Relaxed structures: NbS2

One point defect at a time was put into NbS2: S vacancy; Nb vacancy. The perfect cell has 24 atoms. Its lattice was held, and the atoms relaxed.

A neutral S vacancy in NbS2 (P63/mmc), 24-atom cell, relaxed in PBE+D3(BJ) (GPAW):
{"group": "P3m1", "cell": {"a": 6.594, "c": 11.5}, "sites": [["Nb", "1b", "1/3", "2/3", 0.2468], ["Nb", "1b", "1/3", "2/3", 0.7495], ["Nb", "3d", 0.327, 0.1635, 0.7497], ["Nb", "3d", 0.3635, 0.1817, 0.2472], ["S", "1a", 0, 0, 0.1457], ["S", "1c", "2/3", "1/3", 0.6165], ["S", "1c", "2/3", "1/3", 0.8825], ["S", "3d", 0.0029, 0.5014, 0.3868], ["S", "3d", 0.1668, 0.3336, 0.6131], ["S", "3d", 0.1673, 0.3345, 0.8865], ["S", "3d", 0.5009, 0.0019, 0.1077]]}
